Relaxed structures: Al3V3N8

In Al3V3N8, one Al atom in 6 was replaced by Ga or Sn. All runs used one cell of 28 atoms, in which the atoms and the lattice relaxed.

Ga substituting for Al in Al3V3N8 (R3), 1 in 6, relaxed in PBEsol (VASP):
28
Lattice="-0.0066 5.6057 3.9057 4.8528 2.8014 -3.9119 -4.8669 2.8172 -3.9181" pbc="T T T"
N -0.005 5.623 -5.289
Ga -3.128 3.153 -4.374
Al 3.658 4.166 -4.375
Al -0.612 9.516 -4.384
N 0.303 2.987 -3.861
N -2.445 6.651 -3.862
N 2.114 7.198 -3.838
N -0.292 8.596 -2.758
N -2.447 3.895 -2.713
N 2.711 4.361 -2.749
Al -0.574 3.919 -2.415
Al 1.741 5.953 -2.417
Al -1.182 6.951 -2.431
N -0.008 5.611 -2.302
N 2.121 1.615 -1.923
N -4.549 5.796 -1.903
N 2.395 9.464 -1.903
V 3.025 3.174 -1.521
V -3.629 4.236 -1.492
V 0.582 9.452 -1.522
N -0.27 2.986 -0.791
N 2.394 6.68 -0.801
N -2.129 7.129 -0.798
V 0.608 3.833 0.447
V 1.216 7.025 0.426
V -1.836 5.967 0.456
N 0.005 5.605 0.597
N -0.058 5.598 3.559

Sn substituting for Al in Al3V3N8 (R3), 1 in 6, spin-polarized, relaxed in PBEsol (VASP):
28
Lattice="-0.0034 5.6453 3.9333 4.8891 2.8241 -3.9395 -4.8971 2.8325 -3.9433" pbc="T T T"
N 0.037 5.68 -5.336
Sn -3.135 3.187 -4.414
Al 3.628 4.227 -4.427
N 0.293 3.022 -3.896
N -2.447 6.667 -3.91
N 2.126 7.26 -3.824
N 2.738 4.427 -2.781
N -0.317 8.65 -2.771
N -2.412 3.941 -2.645
Al -1.164 6.964 -2.492
Al -0.525 3.937 -2.398
Al 1.757 5.995 -2.432
N 0.015 5.637 -2.309
N 2.135 1.712 -2.004
N -4.562 5.851 -1.888
N 2.402 9.526 -1.946
V 3.094 3.246 -1.555
V 0.572 9.519 -1.532
V -3.654 4.284 -1.438
N -0.255 2.982 -0.777
N 2.393 6.724 -0.82
N -2.099 7.1 -0.848
Al 4.239 6.708 -0.463
V 1.198 7.074 0.388
V 0.625 3.851 0.465
V -1.809 5.978 0.484
N 0.034 5.627 0.626
N -0.166 5.618 3.595
